CuZrTeO6 (P42nm)

This crystal was modelled from CuZrWO6 (P42nm; itself made from NiTa2O6 by substitution) by replacing W by Te.

Method
PBEsol: plane-wave DFT (VASP), gave the structure
SevenNet-0+D3(BJ): machine-learned potential, relaxed for itself

Computing times, on virtual CPUs of a shared server
Method | k-points | One run
PBEsol (VASP) | 4×4×2 | 2.8 min on 8 CPUs
HSE06 (VASP) | 3×3×1 | 8.4 min on 12 CPUs
SevenNet-0+D3(BJ) | n/a | under 1 s on 1 CPU
One run is the wall time to compute the 18-atom cell from scratch, at fixed geometry with those k-points, plus any analysis of its bands, orbitals and charges, which differs between methods.

A machine-learned potential finds that this structure, once disturbed, distorts and gains at least 6 meV per atom. PBEsol often misses the gap of magnetic compounds like this one. Bulk CuZrTeO6 was computed with parallel spins. At its relaxed geometry under PBEsol, one antiparallel start ends within 15 meV per magnetic atom, so the true order is left open.

Structure
data_CuZrTeO6
_symmetry_space_group_name_H-M 'P42nm'
_symmetry_Int_Tables_number 102
_cell_length_a 4.762
_cell_length_b 4.762
_cell_length_c 9.298
_cell_angle_alpha 90
_cell_angle_beta 90
_cell_angle_gamma 90
loop_
_atom_site_label
_atom_site_fract_x
_atom_site_fract_y
_atom_site_fract_z
O1 0.3096 0.3096 0.0098
O2 0.2109 0.7891 0.1685
O3 0.3112 0.3112 0.3243
Cu1 0 0 0.0011
Zr1 0 0 0.3268
Te1 0 0 0.6668

Zr has 6 O at 2.05 to 2.13 Å; Cu has 6 O at 2.08 to 2.11 Å; Te has 6 O at 1.94 to 1.95 Å.

Properties
Property | Method and value
Formation energy (eV/atom) | PBEsol gives −1.737
Spin moment per atom (μB) | PBEsol gives 0.11
Volume per atom (Å³) | PBEsol gives 11.72, SevenNet-0+D3(BJ) gives 11.93

It has no band gap in PBEsol.

Stability
At 0 K, SevenNet-0+D3(BJ) finds it unstable against strain.